Relaxed structures: LaAlS3

A uniaxial stress strained LaAlS3 along [1-100]. Positive strain is tensile. The atoms and the rest of the lattice relaxed, so that the only stress is the imposed one.

LaAlS3 (R-3c), -3% uniaxial strain along [1-100], relaxed in HSE06 (VASP):
{"group": "C2/c", "cell": {"a": 11.15, "b": 6.87, "c": 6.374, "beta": 123.86}, "sites": [["Al", "4d", 0.25, 0.25, 0.5], ["La", "4e", 0, 0.232, 0.75], ["S", "4e", 0, 0.18, 0.25], ["S", "8f", 0.2204, 0.445, 0.1677]]}

LaAlS3 (R-3c), -3% uniaxial strain along [1-100], relaxed in PBEsol (Quantum ESPRESSO):
{"group": "C2/c", "cell": {"a": 11.053, "b": 6.839, "c": 6.318, "beta": 123.46}, "sites": [["Al", "4d", 0.25, 0.25, 0.5], ["La", "4e", 0, 0.233, 0.75], ["S", "4e", 0, 0.1795, 0.25], ["S", "8f", 0.2204, 0.446, 0.1668]]}

LaAlS3 (R-3c), -3% uniaxial strain along [1-100], relaxed in r2SCAN (VASP):
{"group": "C2/c", "cell": {"a": 11.174, "b": 6.868, "c": 6.41, "beta": 124.06}, "sites": [["Al", "4d", 0.25, 0.25, 0.5], ["La", "4e", 0, 0.2343, 0.75], ["S", "4e", 0, 0.1795, 0.25], ["S", "8f", 0.2192, 0.4477, 0.169]]}

LaAlS3 (R-3c), -1.5% uniaxial strain along [1-100], relaxed in HSE06 (VASP):
{"group": "C2/c", "cell": {"a": 11.106, "b": 6.807, "c": 6.4, "beta": 122.98}, "sites": [["Al", "4d", 0.25, 0.25, 0.5], ["La", "4e", 0, 0.2373, 0.75], ["S", "4e", 0, 0.1781, 0.25], ["S", "8f", 0.2184, 0.4471, 0.167]]}

LaAlS3 (R-3c), -1.5% uniaxial strain along [1-100], relaxed in PBEsol (Quantum ESPRESSO):
{"group": "C2/c", "cell": {"a": 10.99, "b": 6.783, "c": 6.347, "beta": 122.55}, "sites": [["Al", "4d", 0.25, 0.25, 0.5], ["La", "4e", 0, 0.2387, 0.75], ["S", "4e", 0, 0.1767, 0.25], ["S", "8f", 0.2176, 0.4486, 0.1664]]}

LaAlS3 (R-3c), -1.5% uniaxial strain along [1-100], relaxed in r2SCAN (VASP):
{"group": "C2/c", "cell": {"a": 11.13, "b": 6.811, "c": 6.438, "beta": 123.19}, "sites": [["Al", "4d", 0.25, 0.25, 0.5], ["La", "4e", 0, 0.2399, 0.75], ["S", "4e", 0, 0.1765, 0.25], ["S", "8f", 0.2164, 0.4508, 0.1685]]}

LaAlS3 (R-3c), +1.5% uniaxial strain along [1-100], relaxed in HSE06 (VASP):
{"group": "C2/c", "cell": {"a": 11.021, "b": 6.687, "c": 6.502, "beta": 121.54}, "sites": [["Al", "4d", 0.25, 0.25, 0.5], ["La", "4e", 0, 0.2597, 0.75], ["S", "4e", 0, 0.1633, 0.25], ["S", "8f", 0.2029, 0.469, 0.1701]]}

LaAlS3 (R-3c), +1.5% uniaxial strain along [1-100], relaxed in PBEsol (Quantum ESPRESSO):
{"group": "C2/c", "cell": {"a": 10.875, "b": 6.68, "c": 6.431, "beta": 120.92}, "sites": [["Al", "4d", 0.25, 0.25, 0.5], ["La", "4e", 0, 0.255, 0.75], ["S", "4e", 0, 0.1663, 0.25], ["S", "8f", 0.2062, 0.462, 0.1675]]}

LaAlS3 (R-3c), +1.5% uniaxial strain along [1-100], relaxed in r2SCAN (VASP):
{"group": "C2/c", "cell": {"a": 11.06, "b": 6.704, "c": 6.515, "beta": 121.62}, "sites": [["Al", "4d", 0.25, 0.25, 0.5], ["La", "4e", 0, 0.256, 0.75], ["S", "4e", 0, 0.1667, 0.25], ["S", "8f", 0.2063, 0.4642, 0.1691]]}

LaAlS3 (R-3c), +3% uniaxial strain along [1-100], relaxed in HSE06 (VASP):
{"group": "C2/c", "cell": {"a": 11.02, "b": 6.646, "c": 6.519, "beta": 120.68}, "sites": [["Al", "4d", 0.25, 0.25, 0.5], ["La", "4e", 0, 0.261, 0.75], ["S", "4e", 0, 0.1642, 0.25], ["S", "8f", 0.2028, 0.4675, 0.1672]]}

LaAlS3 (R-3c), +3% uniaxial strain along [1-100], relaxed in PBEsol (Quantum ESPRESSO):
{"group": "C2/c", "cell": {"a": 10.876, "b": 6.635, "c": 6.451, "beta": 120.07}, "sites": [["Al", "4d", 0.25, 0.25, 0.5], ["La", "4e", 0, 0.2574, 0.75], ["S", "4e", 0, 0.1667, 0.25], ["S", "8f", 0.2055, 0.4615, 0.1655]]}

LaAlS3 (R-3c), +3% uniaxial strain along [1-100], relaxed in r2SCAN (VASP):
{"group": "C2/c", "cell": {"a": 11.064, "b": 6.659, "c": 6.535, "beta": 120.79}, "sites": [["Al", "4d", 0.25, 0.25, 0.5], ["La", "4e", 0, 0.259, 0.75], ["S", "4e", 0, 0.1665, 0.25], ["S", "8f", 0.2052, 0.4647, 0.1671]]}

LaAlS3 (R-3c), +3% uniaxial strain along [1-100], other dimensions held, relaxed in HSE06 (VASP):
{"group": "C2/c", "cell": {"a": 11.052, "b": 6.745, "c": 6.527, "beta": 120.8}, "sites": [["Al", "4d", 0.25, 0.25, 0.5], ["La", "4e", 0, 0.2613, 0.75], ["S", "4e", 0, 0.1612, 0.25], ["S", "8f", 0.2011, 0.4697, 0.1678]]}

LaAlS3 (R-3c), +3% uniaxial strain along [1-100], other dimensions held, relaxed in PBEsol (Quantum ESPRESSO):
{"group": "C2/c", "cell": {"a": 10.931, "b": 6.729, "c": 6.472, "beta": 120.33}, "sites": [["Al", "4d", 0.25, 0.25, 0.5], ["La", "4e", 0, 0.2583, 0.75], ["S", "4e", 0, 0.1629, 0.25], ["S", "8f", 0.203, 0.4646, 0.1662]]}

LaAlS3 (R-3c), +3% uniaxial strain along [1-100], other dimensions held, relaxed in r2SCAN (VASP):
{"group": "C2/c", "cell": {"a": 11.11, "b": 6.754, "c": 6.554, "beta": 121.02}, "sites": [["Al", "4d", 0.25, 0.25, 0.5], ["La", "4e", 0, 0.2592, 0.75], ["S", "4e", 0, 0.1632, 0.25], ["S", "8f", 0.2032, 0.467, 0.1676]]}
